Relaxed structures: Al5Sb3Se3

In Al5Sb3Se3, every Al atom was replaced by Sc, Ga or In. Each began in the structure of Al5Sb3Se3, and the atoms and the lattice relaxed within its symmetry.

Al5Sb3Se3 (Pmm2), relaxed in r2SCAN-L (VASP):
{"group": "Pmm2", "cell": {"a": 4.157, "b": 12.43, "c": 6.008}, "sites": [["Al", "1a", 0, 0, 0.9987], ["Al", "2g", 0, 0.3494, 0.0476], ["Al", "2h", 0.5, 0.1803, 0.5044], ["Sb", "1c", 0.5, 0, 0.2662], ["Sb", "2g", 0, 0.1822, 0.7702], ["Se", "1b", 0, 0.5, 0.8192], ["Se", "2h", 0.5, 0.3441, 0.2835]]}

Al5Sb3Se3 (Pmm2), relaxed in PBE0 (our DFT code):
{"group": "Pmm2", "cell": {"a": 4.159, "b": 12.451, "c": 6.032}, "sites": [["Al", "1a", 0, 0, 0.0003], ["Al", "2g", 0, 0.3481, 0.0469], ["Al", "2h", 0.5, 0.1799, 0.5044], ["Sb", "1c", 0.5, 0, 0.2668], ["Sb", "2g", 0, 0.1815, 0.7698], ["Se", "1b", 0, 0.5, 0.8239], ["Se", "2h", 0.5, 0.3419, 0.281]]}

Ga5Sb3Se3 (Pmm2), relaxed in r2SCAN+SOC (our DFT code):
{"group": "Pmm2", "cell": {"a": 4.164, "b": 12.415, "c": 5.984}, "sites": [["Ga", "1a", 0, 0, 0.0026], ["Ga", "2g", 0, 0.3472, 0.0436], ["Ga", "2h", 0.5, 0.1793, 0.506], ["Sb", "1c", 0.5, 0, 0.266], ["Sb", "2g", 0, 0.1798, 0.7695], ["Se", "1b", 0, 0.5, 0.8133], ["Se", "2h", 0.5, 0.3455, 0.2876]]}

Ga5Sb3Se3 (Pmm2), relaxed in r2SCAN-L (VASP):
{"group": "Pmm2", "cell": {"a": 4.167, "b": 12.421, "c": 6.004}, "sites": [["Ga", "1a", 0, 0, 0.0015], ["Ga", "2g", 0, 0.3472, 0.0447], ["Ga", "2h", 0.5, 0.1796, 0.5047], ["Sb", "1c", 0.5, 0, 0.2649], ["Sb", "2g", 0, 0.1801, 0.769], ["Se", "1b", 0, 0.5, 0.8127], ["Se", "2h", 0.5, 0.3472, 0.2897]]}

Ga5Sb3Se3 (Pmm2), relaxed in PBE0 (our DFT code):
{"group": "Pmm2", "cell": {"a": 4.161, "b": 12.419, "c": 6.011}, "sites": [["Ga", "1a", 0, 0, 0.0025], ["Ga", "2g", 0, 0.3466, 0.0439], ["Ga", "2h", 0.5, 0.1787, 0.5061], ["Sb", "1c", 0.5, 0, 0.2656], ["Sb", "2g", 0, 0.1796, 0.7693], ["Se", "1b", 0, 0.5, 0.8162], ["Se", "2h", 0.5, 0.344, 0.2861]]}

In5Sb3Se3 (Pmm2), relaxed in PBEsol (our DFT code):
{"group": "Pmm2", "cell": {"a": 4.412, "b": 13.187, "c": 6.332}, "sites": [["In", "1a", 0, 0, 0.9998], ["In", "2g", 0, 0.3502, 0.0451], ["In", "2h", 0.5, 0.1814, 0.5049], ["Sb", "1c", 0.5, 0, 0.2688], ["Sb", "2g", 0, 0.1813, 0.773], ["Se", "1b", 0, 0.5, 0.7964], ["Se", "2h", 0.5, 0.3523, 0.2922]]}

In5Sb3Se3 (Pmm2), relaxed in LDA (VASP):
{"group": "Pmm2", "cell": {"a": 4.37, "b": 13.029, "c": 6.22}, "sites": [["In", "1a", 0, 0, 0.0001], ["In", "2g", 0, 0.3525, 0.0449], ["In", "2h", 0.5, 0.1836, 0.5045], ["Sb", "1c", 0.5, 0, 0.2709], ["Sb", "2g", 0, 0.1823, 0.7744], ["Se", "1b", 0, 0.5, 0.7848], ["Se", "2h", 0.5, 0.3572, 0.2958]]}

In5Sb3Se3 (Pmm2), relaxed in r2SCAN+SOC (our DFT code):
{"group": "Pmm2", "cell": {"a": 4.449, "b": 13.28, "c": 6.38}, "sites": [["In", "1a", 0, 0, 0.0021], ["In", "2g", 0, 0.3487, 0.044], ["In", "2h", 0.5, 0.1798, 0.5069], ["Sb", "1c", 0.5, 0, 0.268], ["Sb", "2g", 0, 0.1804, 0.7721], ["Se", "1b", 0, 0.5, 0.8033], ["Se", "2h", 0.5, 0.3479, 0.288]]}

In5Sb3Se3 (Pmm2), relaxed in PBE0 (our DFT code):
{"group": "Pmm2", "cell": {"a": 4.441, "b": 13.269, "c": 6.406}, "sites": [["In", "1a", 0, 0, 0.0024], ["In", "2g", 0, 0.3474, 0.0439], ["In", "2h", 0.5, 0.1784, 0.5073], ["Sb", "1c", 0.5, 0, 0.2671], ["Sb", "2g", 0, 0.1797, 0.7715], ["Se", "1b", 0, 0.5, 0.8091], ["Se", "2h", 0.5, 0.345, 0.2856]]}

Ga5Sb3Se3 (Pmm2), held on the lattice of Al5Sb3Se3, relaxed in HSE06 (our DFT code):
{"group": "Pmm2", "cell": {"a": 4.164, "b": 12.465, "c": 6.031}, "sites": [["Ga", "1a", 0, 0, 0.0023], ["Ga", "2g", 0, 0.3462, 0.0438], ["Ga", "2h", 0.5, 0.1782, 0.506], ["Sb", "1c", 0.5, 0, 0.2654], ["Sb", "2g", 0, 0.1794, 0.7691], ["Se", "1b", 0, 0.5, 0.8189], ["Se", "2h", 0.5, 0.3429, 0.2854]]}

Ga5Sb3Se3 (Pmm2), held on the lattice of Al5Sb3Se3, relaxed in PBEsol (our DFT code):
{"group": "Pmm2", "cell": {"a": 4.148, "b": 12.413, "c": 5.983}, "sites": [["Ga", "1a", 0, 0, 0.0009], ["Ga", "2g", 0, 0.3475, 0.0444], ["Ga", "2h", 0.5, 0.1797, 0.5047], ["Sb", "1c", 0.5, 0, 0.2661], ["Sb", "2g", 0, 0.1801, 0.7697], ["Se", "1b", 0, 0.5, 0.8118], ["Se", "2h", 0.5, 0.347, 0.2894]]}

Ga5Sb3Se3 (Pmm2), held on the lattice of Al5Sb3Se3, relaxed in r2SCAN (our DFT code):
{"group": "Pmm2", "cell": {"a": 4.167, "b": 12.466, "c": 6.02}, "sites": [["Ga", "1a", 0, 0, 0.0023], ["Ga", "2g", 0, 0.3465, 0.0435], ["Ga", "2h", 0.5, 0.1786, 0.5059], ["Sb", "1c", 0.5, 0, 0.2655], ["Sb", "2g", 0, 0.1795, 0.7691], ["Se", "1b", 0, 0.5, 0.8176], ["Se", "2h", 0.5, 0.3438, 0.2865]]}

Ga5Sb3Se3 (Pmm2), held on the lattice of Al5Sb3Se3, relaxed in r2SCAN+SOC (our DFT code):
{"group": "Pmm2", "cell": {"a": 4.167, "b": 12.466, "c": 6.02}, "sites": [["Ga", "1a", 0, 0, 0.0023], ["Ga", "2g", 0, 0.3465, 0.0435], ["Ga", "2h", 0.5, 0.1786, 0.5059], ["Sb", "1c", 0.5, 0, 0.2655], ["Sb", "2g", 0, 0.1795, 0.7691], ["Se", "1b", 0, 0.5, 0.8173], ["Se", "2h", 0.5, 0.3438, 0.2865]]}

Ga5Sb3Se3 (Pmm2), held on the lattice of Al5Sb3Se3, relaxed in r2SCAN-L (VASP):
{"group": "Pmm2", "cell": {"a": 4.158, "b": 12.434, "c": 6.007}, "sites": [["Ga", "1a", 0, 0, 0.0006], ["Ga", "2g", 0, 0.3472, 0.0451], ["Ga", "2h", 0.5, 0.1806, 0.5037], ["Sb", "1c", 0.5, 0, 0.2654], ["Sb", "2g", 0, 0.1803, 0.7691], ["Se", "1b", 0, 0.5, 0.8136], ["Se", "2h", 0.5, 0.3478, 0.29]]}

Ga5Sb3Se3 (Pmm2), held on the lattice of Al5Sb3Se3, relaxed in PBE0 (our DFT code):
{"group": "Pmm2", "cell": {"a": 4.159, "b": 12.451, "c": 6.032}, "sites": [["Ga", "1a", 0, 0, 0.0022], ["Ga", "2g", 0, 0.3463, 0.0438], ["Ga", "2h", 0.5, 0.1782, 0.5059], ["Sb", "1c", 0.5, 0, 0.2654], ["Sb", "2g", 0, 0.1794, 0.7692], ["Se", "1b", 0, 0.5, 0.8185], ["Se", "2h", 0.5, 0.343, 0.2856]]}

Ga5Sb3Se3 (Pmm2), held on the lattice of Al5Sb3Se3, relaxed in LDA (CP2K):
{"group": "Pmm2", "cell": {"a": 4.112, "b": 12.292, "c": 5.908}, "sites": [["Ga", "1a", 0, 0, 0.0019], ["Ga", "2g", 0, 0.3481, 0.0434], ["Ga", "2h", 0.5, 0.1804, 0.5054], ["Sb", "1c", 0.5, 0, 0.2668], ["Sb", "2g", 0, 0.1801, 0.7703], ["Se", "1b", 0, 0.5, 0.8049], ["Se", "2h", 0.5, 0.3495, 0.2917]]}
